Relaxed structures: Hf2Zr2N3

In Hf2Zr2N3, one N atom in 18 (site 3 of 6) was replaced by C, O or S. All runs used one cell of 42 atoms, in which the atoms and the lattice relaxed.

Hf2Zr2N3 (Cm), relaxed in PBEsol:
{"group": "Cm", "cell": {"a": 5.515, "b": 3.184, "c": 21.204, "beta": 94.96}, "sites": [["Hf", "2a", 0.1032, 0, 0.3095], ["Hf", "2a", 0.1035, 0.5, 0.8101], ["Hf", "2a", 0.1872, 0.5, 0.0618], ["Hf", "2a", 0.3124, 0.5, 0.4375], ["N", "2a", 0.0012, 0, 0.0042], ["N", "2a", 0.2508, 0.5, 0.252], ["N", "2a", 0.2509, 0, 0.7524], ["N", "2a", 0.4572, 0.5, 0.8715], ["N", "2a", 0.4572, 0, 0.3716], ["N", "2a", 0.5, 0, 0.5004], ["Zr", "2a", 0.1866, 0, 0.5603], ["Zr", "2a", 0.3127, 0, 0.9386], ["Zr", "2a", 0.396, 0, 0.1874], ["Zr", "2a", 0.3961, 0.5, 0.6877]]}

C substituting for N (site 3 of 6) in Hf2Zr2N3 (Cm), 1 in 18, relaxed in PBEsol:
42
Lattice="0.0043 5.5208 -0.0054 4.7876 2.7641 -0.0109 -1.56 -0.9007 -21.1374" pbc="T T T"
Zr 3.219 5.531 -19.851
Zr 0.03 0.017 -19.84
Zr 1.616 2.779 -19.846
C 3.219 1.859 -18.453
N 0.029 1.856 -18.431
N 1.626 4.618 -18.437
Hf 1.639 0.946 -17.137
Hf 0.021 3.705 -17.137
Hf 3.223 3.686 -17.142
N 0.032 0.019 -15.89
N 1.63 2.78 -15.896
N 3.227 5.543 -15.901
Zr 0.035 1.86 -14.537
Zr 3.226 1.863 -14.521
Zr 1.633 4.622 -14.542
Zr 3.206 5.53 -11.854
Zr 0.011 0.006 -11.841
Zr 1.608 2.768 -11.848
N 1.61 0.929 -10.577
N 0.015 3.688 -10.576
N 3.206 3.69 -10.582
Hf 3.207 1.851 -9.253
Hf 1.614 4.61 -9.253
Hf 0.016 1.849 -9.247
N 1.613 0.931 -7.858
N 0.021 3.69 -7.858
N 3.21 3.694 -7.864
Hf 1.618 2.773 -6.551
Hf 3.215 5.535 -6.556
Hf 0.02 0.012 -6.547
N 0.024 1.853 -5.332
N 3.215 1.856 -5.337
N 1.622 4.615 -5.338
Zr 1.619 0.934 -3.972
Zr 0.026 3.695 -3.973
Zr 3.217 3.696 -3.978
Hf -0.014 1.831 -1.307
Hf 3.176 1.834 -1.312
Hf 1.583 4.593 -1.312
N 1.584 2.754 -0.108
N 4.774 2.756 -0.117
N 3.181 5.515 -0.113

C substituting for N (site 3 of 6) in Hf2Zr2N3 (Cm), 1 in 18, relaxed in r2SCAN (doubtful: this method may have relaxed the cell to another structure than the given one):
42
Lattice="0.0198 5.5487 -0.0235 4.8351 2.7915 -0.047 -1.4561 -0.8407 -21.3135" pbc="T T T"
Zr 3.378 5.637 -20.063
Zr 0.145 0.084 -20.016
Zr 1.756 2.864 -20.04
N 0.161 1.937 -18.585
C 3.377 1.95 -18.629
N 1.778 4.719 -18.608
Hf 1.793 1.035 -17.306
Hf 0.162 3.803 -17.307
Hf 3.394 3.787 -17.33
N 0.177 0.102 -16.055
N 1.793 2.882 -16.079
N 3.413 5.66 -16.103
Zr 0.181 1.952 -14.66
Zr 3.4 1.963 -14.659
Zr 1.801 4.729 -14.683
Zr 1.623 2.783 -11.972
Zr 3.242 5.563 -11.996
Zr 0.005 0.003 -11.943
N 1.634 0.943 -10.674
N 0.032 3.711 -10.673
N 3.25 3.721 -10.696
Hf 3.255 1.879 -9.361
Hf 1.659 4.648 -9.361
Hf 0.04 1.87 -9.337
N 1.656 0.956 -7.924
N 0.058 3.724 -7.924
N 3.274 3.737 -7.947
Hf 3.292 5.592 -6.655
Hf 0.055 0.032 -6.61
Hf 1.674 2.812 -6.631
N 0.073 1.887 -5.417
N 3.29 1.899 -5.44
N 1.691 4.668 -5.44
Zr 1.683 0.972 -4.006
Zr 0.084 3.741 -4.007
Zr 3.302 3.751 -4.031
Hf -0.025 1.83 -1.322
Hf 3.19 1.842 -1.347
Hf 1.592 4.612 -1.346
N 4.81 2.777 -0.163
N 3.213 5.546 -0.154
N 1.594 2.767 -0.131

C substituting for N (site 3 of 6) in Hf2Zr2N3 (Cm), 1 in 18, relaxed in HSE06 (doubtful: this method may have relaxed the cell to another structure than the given one):
42
Lattice="0.0212 5.5382 -0.0236 4.8281 2.7875 -0.0472 -1.4529 -0.8389 -21.2395" pbc="T T T"
Zr 1.753 2.858 -19.969
Zr 3.373 5.627 -19.992
Zr 0.144 0.083 -19.945
C 3.374 1.948 -18.572
N 1.778 4.712 -18.552
N 0.163 1.935 -18.529
Hf 3.392 3.782 -17.267
Hf 1.793 1.035 -17.241
Hf 0.165 3.797 -17.243
N 0.179 0.103 -15.989
N 1.793 2.879 -16.014
N 3.411 5.651 -16.038
Zr 0.186 1.954 -14.618
Zr 3.401 1.963 -14.615
Zr 1.806 4.723 -14.642
Zr 3.233 5.551 -11.954
Zr -0.001 -0.001 -11.895
Zr 1.617 2.775 -11.93
N 3.242 3.714 -10.671
N 1.63 0.941 -10.649
N 0.031 3.702 -10.647
Hf 0.039 1.868 -9.312
Hf 3.247 1.875 -9.335
Hf 1.659 4.638 -9.335
N 1.655 0.956 -7.906
N 0.06 3.718 -7.906
N 3.271 3.732 -7.929
Hf 0.056 0.033 -6.586
Hf 1.673 2.808 -6.604
Hf 3.29 5.583 -6.628
N 0.075 1.884 -5.387
N 3.287 1.898 -5.411
N 1.69 4.661 -5.411
Zr 1.686 0.973 -4.003
Zr 0.089 3.737 -4.004
Zr 3.303 3.747 -4.028
Hf -0.029 1.824 -1.31
Hf 3.182 1.837 -1.336
Hf 1.587 4.601 -1.333
N 1.59 2.761 -0.115
N 4.802 2.772 -0.148
N 3.208 5.535 -0.139

O substituting for N (site 3 of 6) in Hf2Zr2N3 (Cm), 1 in 18, relaxed in PBEsol:
42
Lattice="0.0033 5.5149 -0.0045 4.781 2.7603 -0.0091 -1.5636 -0.9028 -21.1204" pbc="T T T"
Zr 1.603 2.785 -19.851
Zr 3.217 5.51 -19.855
Zr 0.047 0.027 -19.846
N 0.03 1.856 -18.404
O 3.217 1.857 -18.387
N 1.626 4.613 -18.409
Hf 1.577 0.91 -17.084
Hf 0.083 3.667 -17.084
Hf 3.22 3.753 -17.089
N 0.027 0.016 -15.893
N 1.635 2.774 -15.898
N 3.223 5.544 -15.903
Zr 3.222 1.86 -14.557
Zr 0.036 1.858 -14.517
Zr 1.631 4.617 -14.521
Zr 0.004 0.002 -11.837
Zr 1.594 2.761 -11.84
Zr 3.191 5.515 -11.845
N 1.597 0.922 -10.575
N 0.007 3.679 -10.575
N 3.192 3.681 -10.58
Hf 3.194 1.844 -9.252
Hf 1.602 4.6 -9.252
Hf 0.007 1.842 -9.247
N 1.603 0.925 -7.855
N 0.01 3.682 -7.855
N 3.197 3.682 -7.859
Hf 0.011 0.006 -6.538
Hf 1.605 2.765 -6.543
Hf 3.2 5.523 -6.548
N 0.013 1.845 -5.329
N 3.2 1.847 -5.334
N 1.608 4.604 -5.334
Zr 1.607 0.928 -3.962
Zr 0.015 3.684 -3.962
Zr 3.202 3.686 -3.967
Hf -0.005 1.829 -1.322
Hf 3.186 1.84 -1.326
Hf 1.585 4.596 -1.326
N -0.004 -0.003 -0.065
N 1.59 2.756 -0.096
N 3.185 5.514 -0.1

O substituting for N (site 3 of 6) in Hf2Zr2N3 (Cm), 1 in 18, relaxed in r2SCAN (doubtful: this method may have relaxed the cell to another structure than the given one):
42
Lattice="0.0177 5.5439 -0.0202 4.8276 2.7872 -0.0403 -1.4756 -0.852 -21.3048" pbc="T T T"
Zr 1.722 2.861 -20.05
Zr 3.356 5.605 -20.07
Zr 0.146 0.084 -20.03
N 0.14 1.928 -18.555
O 3.354 1.937 -18.551
N 1.757 4.702 -18.575
Hf 1.702 0.983 -17.253
Hf 0.211 3.751 -17.254
Hf 3.372 3.851 -17.274
N 0.148 0.085 -16.071
N 1.779 2.862 -16.092
N 3.386 5.653 -16.113
Zr 3.373 1.947 -14.698
Zr 1.776 4.715 -14.661
Zr 0.162 1.937 -14.641
Zr 1.612 2.777 -11.962
Zr 3.228 5.551 -11.982
Zr 0 0 -11.946
N 1.621 0.936 -10.673
N 0.026 3.704 -10.673
N 3.238 3.715 -10.694
Hf 3.244 1.873 -9.358
Hf 1.646 4.64 -9.357
Hf 0.031 1.862 -9.337
N 1.644 0.949 -7.921
N 0.045 3.716 -7.921
N 3.259 3.725 -7.941
Hf 0.043 0.025 -6.604
Hf 1.658 2.802 -6.625
Hf 3.274 5.579 -6.645
N 0.059 1.879 -5.416
N 3.271 1.889 -5.436
N 1.674 4.656 -5.436
Zr 1.666 0.962 -3.996
Zr 0.069 3.729 -3.995
Zr 3.282 3.739 -4.016
Hf 3.198 1.846 -1.362
Hf 1.591 4.613 -1.361
Hf -0.02 1.828 -1.341
N 1.598 2.767 -0.119
N 4.811 2.778 -0.118
N 3.213 5.544 -0.139

O substituting for N (site 3 of 6) in Hf2Zr2N3 (Cm), 1 in 18, relaxed in HSE06 (doubtful: this method may have relaxed the cell to another structure than the given one):
42
Lattice="0.0199 5.5331 -0.0212 4.8217 2.7838 -0.0425 -1.4664 -0.8467 -21.2261" pbc="T T T"
Zr 0.151 0.087 -19.953
Zr 1.725 2.858 -19.975
Zr 3.357 5.598 -19.997
N 0.147 1.928 -18.494
O 3.357 1.938 -18.489
N 1.763 4.696 -18.516
Hf 1.708 0.986 -17.189
Hf 0.219 3.749 -17.19
Hf 3.376 3.848 -17.211
N 0.156 0.09 -16
N 1.785 2.861 -16.024
N 3.39 5.648 -16.045
Zr 3.378 1.95 -14.655
Zr 0.172 1.94 -14.597
Zr 1.786 4.712 -14.618
Zr -0.002 -0.001 -11.902
Zr 1.605 2.771 -11.917
Zr 3.222 5.538 -11.938
N 3.237 3.708 -10.669
N 1.618 0.934 -10.648
N 0.028 3.698 -10.648
Hf 0.035 1.861 -9.311
Hf 3.243 1.873 -9.333
Hf 1.649 4.633 -9.332
N 1.646 0.95 -7.902
N 0.052 3.713 -7.902
N 3.261 3.721 -7.923
Hf 0.049 0.028 -6.575
Hf 1.663 2.8 -6.598
Hf 3.276 5.573 -6.619
N 0.066 1.879 -5.385
N 3.273 1.89 -5.407
N 1.68 4.651 -5.406
Zr 1.672 0.966 -3.991
Zr 0.078 3.727 -3.992
Zr 3.287 3.737 -4.013
Hf 3.186 1.839 -1.351
Hf -0.024 1.819 -1.328
Hf 1.584 4.602 -1.349
N 1.592 2.76 -0.107
N 4.801 2.772 -0.106
N 3.206 5.532 -0.128

S substituting for N (site 3 of 6) in Hf2Zr2N3 (Cm), 1 in 18, relaxed in PBEsol (doubtful: the cells may differ in a second way, such as a distortion that only some of them made, so their differences needn't come from the stated change):
42
Lattice="0.0203 5.5465 -0.0233 4.8338 2.7908 -0.0465 -1.4577 -0.8416 -21.2222" pbc="T T T"
Zr 1.661 2.905 -20.06
Zr 3.367 5.533 -20.084
Zr 0.225 0.13 -20.035
S 3.371 1.946 -18.579
N 0.155 1.935 -18.502
N 1.774 4.713 -18.525
Hf 1.663 0.96 -17.091
Hf 0.293 3.73 -17.095
Hf 3.397 3.935 -17.118
N 0.138 0.08 -15.884
N 1.83 2.859 -15.907
N 3.412 5.702 -15.93
Zr 3.4 1.963 -14.61
Zr 1.803 4.731 -14.562
Zr 0.185 1.952 -14.539
Zr 0.011 0.007 -11.855
Zr 1.621 2.785 -11.87
Zr 3.243 5.558 -11.894
N 1.63 0.941 -10.621
N 0.036 3.712 -10.621
N 3.253 3.722 -10.644
Hf 0.044 1.87 -9.29
Hf 3.26 1.882 -9.314
Hf 1.662 4.649 -9.313
N 1.658 0.957 -7.911
N 0.059 3.725 -7.911
N 3.276 3.735 -7.935
Hf 0.058 0.033 -6.585
Hf 1.676 2.813 -6.609
Hf 3.294 5.591 -6.633
N 0.076 1.889 -5.389
N 3.291 1.9 -5.413
N 1.694 4.668 -5.412
Zr 3.302 3.751 -4.067
Zr 1.685 0.973 -4.046
Zr 0.086 3.739 -4.044
Hf -0.036 1.812 -1.39
Hf 3.191 1.842 -1.415
Hf 1.571 4.609 -1.413
N 1.585 2.761 -0.198
N 4.797 2.769 -0.232
N 3.204 5.539 -0.221

S substituting for N (site 3 of 6) in Hf2Zr2N3 (Cm), 1 in 18, relaxed in r2SCAN:
42
Lattice="0.0179 5.5868 -0.0199 4.8652 2.8089 -0.0398 -1.4906 -0.8606 -21.4258" pbc="T T T"
Zr 3.369 5.563 -20.265
Zr 0.206 0.119 -20.223
Zr 1.655 2.914 -20.245
S 3.373 1.947 -18.742
N 1.763 4.735 -18.664
N 0.135 1.937 -18.644
Hf 0.277 3.739 -17.251
Hf 3.394 3.957 -17.271
Hf 1.643 0.949 -17.249
N 0.114 0.066 -16.067
N 1.817 2.864 -16.086
N 3.407 5.728 -16.106
Zr 0.159 1.95 -14.656
Zr 3.394 1.959 -14.739
Zr 1.786 4.749 -14.676
Zr 0.008 0.004 -11.969
Zr 1.623 2.802 -11.979
Zr 3.256 5.591 -11.999
N 1.635 0.944 -10.71
N 0.031 3.737 -10.71
N 3.27 3.745 -10.73
Hf 0.037 1.88 -9.377
Hf 3.275 1.891 -9.399
Hf 1.665 4.679 -9.396
N 1.66 0.959 -7.967
N 0.05 3.748 -7.967
N 3.289 3.756 -7.987
Hf 0.048 0.027 -6.652
Hf 1.676 2.826 -6.676
Hf 3.303 5.625 -6.695
N 0.063 1.895 -5.474
N 3.299 1.905 -5.494
N 1.691 4.694 -5.494
Zr 1.683 0.972 -4.068
Zr 0.072 3.758 -4.067
Zr 3.308 3.77 -4.087
Hf -0.029 1.83 -1.403
Hf 3.22 1.859 -1.424
Hf 1.588 4.646 -1.423
N 1.602 2.785 -0.198
N 4.836 2.792 -0.249
N 3.231 5.582 -0.218

S substituting for N (site 3 of 6) in Hf2Zr2N3 (Cm), 1 in 18, relaxed in HSE06:
42
Lattice="0.0174 5.58 -0.0188 4.8584 2.805 -0.0375 -1.4956 -0.8635 -21.3413" pbc="T T T"
Zr 1.644 2.908 -20.157
Zr 3.358 5.55 -20.176
Zr 0.199 0.115 -20.14
S 3.362 1.941 -18.673
N 0.128 1.93 -18.579
N 1.753 4.726 -18.598
Hf 1.634 0.944 -17.183
Hf 0.267 3.732 -17.182
Hf 3.383 3.945 -17.2
N 0.106 0.061 -15.992
N 1.807 2.854 -16.013
N 3.393 5.718 -16.032
Zr 3.379 1.951 -14.694
Zr 0.152 1.948 -14.605
Zr 1.781 4.738 -14.624
Zr 0.013 0.008 -11.923
Zr 1.609 2.801 -11.927
Zr 3.247 5.573 -11.946
N 1.628 0.94 -10.678
N 0.028 3.734 -10.679
N 3.265 3.737 -10.698
Hf 3.268 1.887 -9.371
Hf 1.66 4.671 -9.364
Hf 0.034 1.877 -9.345
N 3.284 3.749 -7.963
N 1.656 0.956 -7.943
N 0.048 3.745 -7.944
Hf 3.297 5.616 -6.662
Hf 0.045 0.026 -6.621
Hf 1.671 2.822 -6.643
N 3.293 1.901 -5.458
N 1.685 4.687 -5.459
N 0.061 1.89 -5.44
Zr 1.68 0.97 -4.067
Zr 0.073 3.751 -4.058
Zr 3.302 3.768 -4.077
Hf -0.035 1.831 -1.385
Hf 3.224 1.861 -1.403
Hf 1.586 4.634 -1.404
N 1.601 2.781 -0.183
N 4.831 2.789 -0.229
N 3.226 5.576 -0.202
